W2V2S5Te3 (P3m1)

This crystal was derived from W2Mo2S5Te3 (P3m1; itself made from WS2 by substitution) by replacing Mo by V.

Structure relaxed by r2SCAN+D3(BJ) in the program VASP. Also run on that structure: the hybrid HSE06+D3(BJ) (VASP).

Computing times, on virtual CPUs of a shared Intel Xeon server
Method | k-points | One run
r2SCAN+D3(BJ) (VASP) | 11×11×1 | not given
r2SCAN+D3(BJ) (GPAW) | 11×11×1 | 7.2 min on 8 CPUs
HLE17 (VASP) | 11×11×1 | not given
HSE06+D3(BJ) (VASP) | 10×10×1 | not given
PBEsol+DMFT (w2dynamics) | 12×12×2 | not given
One run is the wall time to compute the 12-atom cell from scratch, at fixed geometry with those k-points, plus any analysis of its bands, orbitals and charges, which differs between methods. HSE06+D3(BJ) (VASP) takes its exact exchange from every second k-point along each axis. DMFT's k-points and times are for primitive cells, which can have fewer atoms, and one run covers its bands and all the iterations of its loop.

r2SCAN+D3(BJ) tends to overstate a metal's moments. The formation energy's elemental references include the S8 molecule. HSE06+D3(BJ) tends to make a metal's bands too wide and its moments too large, so a GGA is often nearer to measurement. The density of states is a broadened average over interpolated bands, and can be 20% or more from the value at the Fermi level itself. The spins were started parallel, and another order may lie lower.

data_W2V2S5Te3
_symmetry_space_group_name_H-M 'P3m1'
_symmetry_Int_Tables_number 156
_cell_length_a 3.307
_cell_length_b 3.307
_cell_length_c 25.717
_cell_angle_alpha 90
_cell_angle_beta 90
_cell_angle_gamma 120
loop_
_atom_site_label
_atom_site_fract_x
_atom_site_fract_y
_atom_site_fract_z
S1 0.3333 0.6667 0.3147
S2 0.6667 0.3333 0.0609
S3 0.3333 0.6667 0.8093
S4 0.6667 0.3333 0.574
S5 0.6667 0.3333 0.692
V1 0.3333 0.6667 0.1133
V2 0.6667 0.3333 0.8616
Te1 0.3333 0.6667 0.4469
Te2 0.6667 0.3333 0.1867
Te3 0.3333 0.6667 0.9352
W1 0.6667 0.3333 0.3725
W2 0.3333 0.6667 0.633

Formation energy (eV/atom): r2SCAN+D3(BJ) gives −0.703
Spin moment per atom (μB): r2SCAN+D3(BJ) gives 0.15, HSE06+D3(BJ) gives 0.17
Volume per atom (Å³): r2SCAN+D3(BJ) gives 20.29
Density of states within 0.4 eV of E_F (states/eV per atom): r2SCAN+D3(BJ) gives 0.21, HSE06+D3(BJ) gives 0.09

It has no band gap in r2SCAN+D3(BJ), and the states at the Fermi level are mainly V d. It has none in HSE06+D3(BJ) either. Rev-vdW-DF2 in the program VASP disagrees on the density of states within 0.4 eV of E_F, giving 0.36 states/eV per atom. Dynamical mean-field theory (PBEsol+DMFT in w2dynamics; U = 4.9 eV and J = 0.64 eV on V d; a static U of 3 eV on S p and 2 eV on Te p) describes the paramagnet at 600 K. Such results depend on U and J, and some true Mott insulators stay metals. The paramagnet is a metal whose quasiparticles are damped, so its mass enhancement is rough. It has a mass enhancement of 1.6 and no large unscreened d moment.